Y2PdAl6 (P-3m1)

The starting structure is a calculated one from the Alexandria database (agm003506322).

Method
Our DFT code relaxed the cell in r2SCAN, with our DFT code's soft PAW datasets, plane waves to 500 eV, Gaussian smearing of 0.1 eV. That geometry also served for the hybrid HSE06 (our DFT code). A copy was also relaxed with PBEsol (our DFT code).

Computing times, on virtual CPUs of a shared AMD EPYC server
Method | k-points | One run
r2SCAN (our DFT code) | 7×7×6 | 43 s on 1 CPU
PBEsol (our DFT code) | 7×7×6 | 14 s on 1 CPU
rSCAN (VASP) | 7×7×6 | not given
OFR2 (VASP) | 7×7×6 | not given
HSE06 (our DFT code) | 7×7×6 | 28 s on 6 CPUs
HISS (our DFT code) | 7×7×6 | 31 s on 6 CPUs
One run is the wall time to compute the 9-atom cell from scratch, at fixed geometry with those k-points, plus any analysis of its bands, orbitals and charges, which differs between methods.

The resistivity is only the part that phonons cause in a perfect, ordered crystal, by the Boltzmann equation with harmonic phonons and no thermal expansion. In tests, half of 74 compounds measured 1.1 to 2 times r2SCAN's value, or 1.2 to 2.1 times PBEsol's, in part from their defects. A quarter measured more, carbides often several times as much, and a few about a third less than was computed. The mean over directions is the inverse of the mean conductivity, and is near a polycrystal's value. HSE06 tends to make a metal's bands too wide and its moments too large, so a GGA is often nearer to measurement. The density of states is a broadened average over interpolated bands, and can be 20% or more from the value at the Fermi level itself.

Structure
data_Y2PdAl6
_symmetry_space_group_name_H-M 'P-3m1'
_symmetry_Int_Tables_number 164
_cell_length_a 5.79
_cell_length_b 5.79
_cell_length_c 5.878
_cell_angle_alpha 90
_cell_angle_beta 90
_cell_angle_gamma 120
loop_
_atom_site_label
_atom_site_fract_x
_atom_site_fract_y
_atom_site_fract_z
Al1 0.3447 0.1723 0.3222
Y1 0.3333 0.6667 0.1367
Pd1 0 0 0

Stability
At 0 K, r2SCAN finds no imaginary vibration in a supercell of 72 atoms.

Properties
Property | r2SCAN | HSE06 | PBEsol
Formation energy (eV/atom) | −0.593 | n/a | −0.569
Volume per atom (Å³) | 18.96 | n/a | 18.67
Resistivity from phonons at 300 K (mean over directions), in μΩ cm | 30.2 | n/a | 30.8
Bulk modulus (GPa) | n/a | n/a | 91
Density of states at E_F (states/eV per atom) | 0.44 | 0.37 | 0.48
Shear modulus (GPa) | n/a | n/a | 44

It has no band gap in r2SCAN. It has none in HSE06 or HISS either.